Trigonal BaCdBiBr from first principles

This crystal was modelled from BaCaBiBr (R-3m) by replacing Ca by Sr, then replacing Sr by Cd.

Method
Our DFT code relaxed the cell in r2SCAN, with our DFT code's soft PAW datasets, plane waves to 500 eV, Gaussian smearing of 0.02 eV. A copy was also relaxed with the hybrid HSE06 (our DFT code) and PBEsol (our DFT code).

Computing times, on virtual CPUs of a shared AMD EPYC server
Method | k-points | One run
r2SCAN (our DFT code) | 5×5×5 | 65 s on 1 CPU
r2SCAN (VASP) | 5×5×5 | not given
PBEsol (our DFT code) | 5×5×5 | 36 s on 1 CPU
MS0 (VASP) | 5×5×5 | not given
r2SCAN+SOC (our DFT code) | 5×5×5 | 73 s on 2 CPUs
HSE06 (our DFT code) | 3×3×3 | 43 s on 2 CPUs
One run is the wall time to compute the 8-atom cell from scratch, at fixed geometry with those k-points, plus any analysis of its bands, orbitals and charges, which differs between methods. Semilocal runs correct the energies, forces and stresses of HSE06 (our DFT code) for a coarse k-mesh, and a single run's time leaves them out.

Spin-orbit coupling is left out of the properties listed below, though the crystal holds Bi. The formation energy's elemental references include the Br2 molecule. The HSE06 k-mesh is coarse, which can put its gap about 0.1 eV off.

Structure
The crystal is trigonal (R-3m). Its primitive cell in POSCAR format:
BaCdBiBr
1.0
2.5215 4.3674 0
-2.5215 4.3674 0
0 -2.9116 13.1837
Cd Br Ba Bi
2 2 2 2
Direct
0.306 0.306 0.9181
0.694 0.694 0.0819
0.1953 0.1953 0.5858
0.8047 0.8047 0.4142
0.1034 0.1034 0.3103
0.8966 0.8966 0.6897
0.3825 0.3825 0.1475
0.6175 0.6175 0.8525

Properties
Property | Method and value
Band gap (eV) | r2SCAN gives 0.00, HSE06 gives 0.20, PBEsol gives 0.00
Formation energy (eV/atom) | r2SCAN gives −1.311, HSE06 gives −1.252, PBEsol gives −1.132
Volume per atom (Å³) | r2SCAN gives 36.30, HSE06 gives 36.39, PBEsol gives 34.61
Bulk modulus (GPa) | PBEsol gives 31
Shear modulus (GPa) | PBEsol gives 11
Debye temperature from elasticity (K) | PBEsol gives 133

It has no band gap in r2SCAN.

Stability
At 0 K, PBEsol finds no imaginary vibration at the zone centre.